Relaxed structures: Nb3VN5

In Nb3VN5, every Nb atom was replaced by Sb, Ta or W. Each began in the structure of Nb3VN5, and the atoms and the lattice relaxed within its symmetry.

VSb3N5 (Cm), relaxed in PBEsol (VASP):
{"group": "Cm", "cell": {"a": 11.886, "b": 3.442, "c": 8.688, "beta": 129.78}, "sites": [["N", "2a", 0.0704, 0.5, 0.6891], ["N", "2a", 0.1599, 0, 0.5439], ["N", "2a", 0.3469, 0.5, 0.5527], ["N", "2a", 0.3772, 0.5, 0.8962], ["N", "2a", 0.4042, 0, 0.2134], ["Sb", "2a", 0.0084, 0, 0.2136], ["Sb", "2a", 0.0643, 0, 0.8316], ["Sb", "2a", 0.3439, 0, 0.4067], ["V", "2a", 0.2248, 0.5, 0.6528]]}

Ta3VN5 (Cm), relaxed in PBEsol (VASP):
{"group": "Cm", "cell": {"a": 9.532, "b": 4.203, "c": 6.714, "beta": 134.75}, "sites": [["N", "2a", 0.0944, 0.5, 0.783], ["N", "2a", 0.1932, 0, 0.6], ["N", "2a", 0.2993, 0.5, 0.3954], ["N", "2a", 0.4072, 0, 0.2174], ["N", "2a", 0.4997, 0.5, 0.9981], ["Ta", "2a", 0.0998, 0, 0.8049], ["Ta", "2a", 0.2855, 0, 0.3974], ["Ta", "2a", 0.3929, 0.5, 0.1761], ["V", "2a", 0.228, 0.5, 0.6279]]}

VW3N5 (Cm), relaxed in PBEsol (VASP):
{"group": "Cm", "cell": {"a": 9.451, "b": 4.071, "c": 6.5, "beta": 132.82}, "sites": [["N", "2a", 0.0044, 0, 0.0005], ["N", "2a", 0.0737, 0.5, 0.3738], ["N", "2a", 0.1783, 0, 0.7897], ["N", "2a", 0.3251, 0.5, 0.2183], ["N", "2a", 0.4225, 0, 0.6147], ["V", "2a", 0.2766, 0, 0.2011], ["W", "2a", 0.1176, 0, 0.4015], ["W", "2a", 0.2236, 0.5, 0.8077], ["W", "2a", 0.3781, 0.5, 0.5927]]}

VW3N5 (Cm), held on the lattice of Nb3VN5, spin-polarized, relaxed in r2SCAN (VASP):
{"group": "Cm", "cell": {"a": 9.594, "b": 4.218, "c": 6.774, "beta": 134.81}, "sites": [["N", "2a", 0.0835, 0.5, 0.7716], ["N", "2a", 0.1728, 0, 0.5701], ["N", "2a", 0.3186, 0.5, 0.4279], ["N", "2a", 0.4241, 0, 0.2205], ["N", "2a", 0.497, 0.5, 0.0011], ["V", "2a", 0.2139, 0.5, 0.6214], ["W", "2a", 0.1192, 0, 0.8479], ["W", "2a", 0.2827, 0, 0.3585], ["W", "2a", 0.3883, 0.5, 0.181]]}

VW3N5 (Cm), held on the lattice of Nb3VN5, spin-polarized, relaxed in PBEsol (VASP):
{"group": "Cm", "cell": {"a": 9.503, "b": 4.202, "c": 6.717, "beta": 134.86}, "sites": [["N", "2a", 0.0801, 0.5, 0.7766], ["N", "2a", 0.1811, 0, 0.5764], ["N", "2a", 0.315, 0.5, 0.421], ["N", "2a", 0.4254, 0, 0.2244], ["N", "2a", 0.4959, 0.5, 0.992], ["V", "2a", 0.2144, 0.5, 0.6387], ["W", "2a", 0.1202, 0, 0.8327], ["W", "2a", 0.2814, 0, 0.3659], ["W", "2a", 0.3865, 0.5, 0.1723]]}
